Computed properties of Fe13In2Ga (Amm2)

This crystal was built from Fe13Ga3 (Amm2) by replacing 66.7% of the Ga by In in an ordered pattern.

We optimised the atoms and lattice with plane-wave r2SCAN in VASP, keeping the symmetry. For comparison we relaxed it with PBEsol (VASP) and the machine-learned potential PET-OMat-S.

Computing times, on virtual CPUs of a shared Intel Xeon server
Method | k-points | One run
r2SCAN (VASP) | 4×7×7 | not given
PBEsol (VASP) | 4×7×7 | not given
PET-OMat-S | n/a | under 1 s on 1 CPU
PBEsol+DMFT (w2dynamics) | 8×8×4 | 32 min on 16 CPUs
One run is the wall time to compute the 16-atom cell from scratch, at fixed geometry with those k-points, plus any analysis of its bands, orbitals and charges, which differs between methods. DMFT's k-points and times are for primitive cells, which can have fewer atoms, and one run covers its bands and all the iterations of its loop.

r2SCAN tends to overstate a metal's moments. The density of states is a broadened average over interpolated bands, and can be 20% or more from the value at the Fermi level itself. The spins were started parallel, and another order may lie lower.

Property | r2SCAN | PBEsol | PET-OMat-S
Formation energy (eV/atom) | 0.048 | 0.081 | 0.089
Spin moment per atom (μB) | 2.15 | 1.88 | n/a
Volume per atom (Å³) | 13.01 | 12.30 | 12.94
Bulk modulus (GPa) | n/a | n/a | 125
Density of states within 0.4 eV of E_F (states/eV per atom) | 0.54 | 0.81 | n/a

It has no band gap in r2SCAN, and the states at the Fermi level are mainly Fe d. Dynamical mean-field theory (PBEsol+DMFT in w2dynamics; U = 6.6 eV and J = 0.82 eV on Fe d) describes the paramagnet at 600 K. Such results depend on U and J. The paramagnet is a bad metal, in which d electrons of Fe scatter too strongly to form quasiparticles, so it has no mass enhancement. It has unscreened d moments of up to 2.3 μB.

At 0 K, PET-OMat-S finds no imaginary vibration in a supercell of 64 atoms. In r2SCAN it is unstable against its elements.

data_Fe13In2Ga
_symmetry_space_group_name_H-M 'Amm2'
_symmetry_Int_Tables_number 38
_cell_length_a 8.334
_cell_length_b 5.841
_cell_length_c 8.555
_cell_angle_alpha 90
_cell_angle_beta 90
_cell_angle_gamma 90
loop_
_atom_site_label
_atom_site_fract_x
_atom_site_fract_y
_atom_site_fract_z
Fe1 0 0 0.0067
Fe2 0 0 0.516
Fe3 0.5 0 0.9762
Fe4 0.2523 0 0.2531
Fe5 0 0.2189 0.2631
Fe6 0.5 0.2281 0.214
Fe7 0.2469 0.2482 0.006
Ga1 0.5 0 0.4665
In1 0.2463 0 0.7569